Relaxed structures: AgHf2Sb3

One point defect at a time was put into AgHf2Sb3: Ag vacancy; Ag-on-Hf antisite. The perfect cell has 24 atoms. Its lattice was held, and the atoms relaxed.

A neutral Ag vacancy in AgHf2Sb3 (P-4m2), 24-atom cell, relaxed in PBEsol:
{"group": "I-4m2", "cell": {"a": 7.904, "c": 16.966}, "sites": [["Ag", "2b", 0, 0, 0.5], ["Ag", "4f", 0, 0.5, 0], ["Hf", "8i", 0, 0.2492, 0.8662], ["Hf", "8i", 0, 0.2529, 0.3667], ["Sb", "8g", 0.2417, 0.2417, 0], ["Sb", "8i", 0, 0.2479, 0.1888], ["Sb", "8i", 0, 0.2487, 0.687]]}

A neutral Ag-on-Hf antisite in AgHf2Sb3 (P-4m2), 24-atom cell, relaxed in PBEsol:
24
Lattice="0 7.9036 0 -7.9036 0 0 3.9518 3.9518 8.4832" pbc="T T T"
Ag 0 0.055 0.108
Ag 0 3.897 0.108
Sb -5.999 5.928 0.061
Sb -1.905 5.928 0.061
Hf -5.896 3.933 2.277
Hf -2.008 3.933 2.277
Hf -5.896 7.923 2.277
Hf -2.008 7.923 2.277
Sb 0 1.976 3.004
Sb -3.952 1.976 3.22
Sb 0 5.928 3.164
Sb -3.952 5.928 3.288
Sb -1.976 3.96 5.263
Sb 1.976 3.96 5.263
Sb -1.976 7.896 5.263
Sb 1.976 7.896 5.263
Hf 0 5.928 6.198
Hf -3.952 9.88 6.242
Ag 0 9.88 6.184
Hf -3.952 5.928 6.292
Ag 0 8.016 8.399
Ag 0 11.743 8.399
Sb -1.903 5.928 8.456
Sb 1.903 5.928 8.456
